Relaxed structures: GdSi

The outermost plane of Gd on both faces of a (010) film of GdSi was replaced by Ti, Zr or La. The film has 16 atoms in its cell. They relaxed, at the in-plane lattice that an earlier step gave it.

A (010) film of GdSi, about 8 Å thick, spin-polarized, relaxed in PBEsol:
16
Lattice="5.6921 0 0 0 7.8905 0 0 0 18.7506" pbc="T T F"
Si 3.385 0.249 6.442
Si 5.153 4.194 6.442
Gd 0.584 1.42 6.458
Gd 2.262 5.365 6.458
Gd 3.523 2.524 8.36
Si 0.722 3.672 8.395
Gd 5.015 6.469 8.36
Si 2.124 7.617 8.395
Si 3.568 0.274 10.355
Gd 0.677 1.421 10.39
Si 4.97 4.219 10.355
Gd 2.169 5.366 10.39
Gd 3.43 2.526 12.293
Si 0.539 3.696 12.309
Gd 5.108 6.471 12.293
Si 2.307 7.641 12.309

A (010) film of GdSi, about 8 Å thick, spin-polarized, relaxed in r2SCAN:
16
Lattice="5.6921 0 0 0 7.8905 0 0 0 18.7506" pbc="T T F"
Si 3.365 0.257 6.39
Gd 0.568 1.406 6.419
Si 5.173 4.202 6.39
Gd 2.278 5.351 6.419
Gd 3.517 2.527 8.341
Gd 5.021 6.472 8.341
Si 0.691 3.677 8.378
Si 2.155 7.622 8.378
Si 3.537 0.268 10.373
Gd 0.671 1.418 10.409
Si 5.001 4.213 10.373
Gd 2.175 5.364 10.409
Gd 3.414 2.539 12.331
Gd 5.124 6.484 12.331
Si 0.519 3.688 12.361
Si 2.327 7.634 12.361

A (010) film of GdSi, about 8 Å thick, with Ti for the outermost Gd, spin-polarized, relaxed in PBEsol:
16
Lattice="5.6921 0 0 0 7.8905 0 0 0 18.8682" pbc="T T F"
Si 2.936 0.096 6.478
Si 5.602 4.041 6.478
Ti 0.76 1.501 7.031
Ti 2.086 5.446 7.031
Gd 3.621 2.486 8.288
Gd 4.917 6.431 8.288
Si 0.89 3.633 8.571
Si 1.956 7.579 8.571
Si 3.736 0.312 10.298
Si 4.803 4.257 10.298
Gd 0.775 1.459 10.58
Gd 2.071 5.405 10.58
Ti 3.607 2.444 11.837
Ti 4.932 6.39 11.837
Si 0.09 3.85 12.39
Si 2.756 7.795 12.39

A (010) film of GdSi, about 8 Å thick, with Ti for the outermost Gd, spin-polarized, relaxed in r2SCAN (doubtful):
16
Lattice="5.6921 0 0 0 7.8905 0 0 0 18.8682" pbc="T T F"
Si 2.992 0.072 6.423
Si 5.546 4.017 6.423
Ti 0.764 1.504 6.944
Ti 2.082 5.449 6.944
Gd 3.604 2.494 8.234
Gd 4.934 6.439 8.234
Si 0.807 3.665 8.549
Si 2.04 7.61 8.549
Si 3.653 0.281 10.32
Si 4.886 4.226 10.32
Gd 0.758 1.451 10.634
Gd 2.088 5.396 10.634
Ti 3.61 2.441 11.925
Ti 4.928 6.386 11.925
Si 0.146 3.873 12.445
Si 2.7 7.819 12.445

A (010) film of GdSi, about 8 Å thick, with Zr for the outermost Gd, spin-polarized, relaxed in PBEsol:
16
Lattice="5.6921 0 0 0 7.8905 0 0 0 18.8682" pbc="T T F"
Si 3.145 0.195 6.466
Si 5.393 4.14 6.466
Zr 0.656 1.455 6.864
Zr 2.19 5.4 6.864
Gd 3.576 2.508 8.373
Gd 4.962 6.453 8.373
Si 0.828 3.637 8.499
Si 2.018 7.582 8.499
Si 3.674 0.308 10.369
Si 4.864 4.253 10.369
Gd 0.73 1.437 10.495
Gd 2.116 5.383 10.495
Zr 3.502 2.491 12.004
Zr 5.036 6.436 12.004
Si 0.299 3.75 12.403
Si 2.547 7.696 12.403

A (010) film of GdSi, about 8 Å thick, with Zr for the outermost Gd, spin-polarized, relaxed in r2SCAN:
16
Lattice="5.6921 0 0 0 7.8905 0 0 0 18.8682" pbc="T T F"
Si 3.156 0.208 6.421
Si 5.382 4.154 6.421
Zr 0.649 1.461 6.807
Zr 2.197 5.406 6.807
Gd 3.577 2.515 8.379
Si 0.818 3.639 8.447
Gd 4.961 6.46 8.379
Si 2.028 7.585 8.447
Si 3.664 0.306 10.421
Si 4.874 4.251 10.421
Gd 0.731 1.43 10.49
Gd 2.115 5.375 10.49
Zr 3.495 2.484 12.061
Zr 5.043 6.429 12.061
Si 0.31 3.737 12.448
Si 2.536 7.682 12.448

A (010) film of GdSi, about 8 Å thick, with La for the outermost Gd, spin-polarized, relaxed in PBEsol:
16
Lattice="5.6921 0 0 0 7.8905 0 0 0 18.8682" pbc="T T F"
La 0.585 1.434 6.337
La 2.261 5.38 6.337
Si 3.447 0.27 6.551
Si 5.091 4.215 6.551
Si 0.73 3.67 8.429
Si 2.116 7.615 8.429
Gd 3.512 2.538 8.471
Gd 5.026 6.483 8.471
Si 3.576 0.275 10.439
Gd 0.666 1.408 10.397
Si 4.963 4.221 10.439
Gd 2.18 5.353 10.397
Si 0.601 3.676 12.318
Si 2.245 7.621 12.318
La 3.431 2.511 12.531
La 5.107 6.456 12.531

A (010) film of GdSi, about 8 Å thick, with La for the outermost Gd, spin-polarized, relaxed in r2SCAN:
16
Lattice="5.6921 0 0 0 7.8905 0 0 0 18.8682" pbc="T T F"
La 0.558 1.406 6.281
La 2.289 5.351 6.281
Si 3.409 0.282 6.485
Si 5.129 4.227 6.485
Gd 3.509 2.535 8.448
Si 0.697 3.676 8.416
Gd 5.029 6.48 8.448
Si 2.149 7.621 8.416
Gd 0.663 1.41 10.42
Gd 2.183 5.356 10.42
Si 3.543 0.269 10.452
Si 4.995 4.214 10.452
Si 0.563 3.664 12.383
Si 2.283 7.609 12.383
La 3.404 2.539 12.588
La 5.135 6.485 12.588
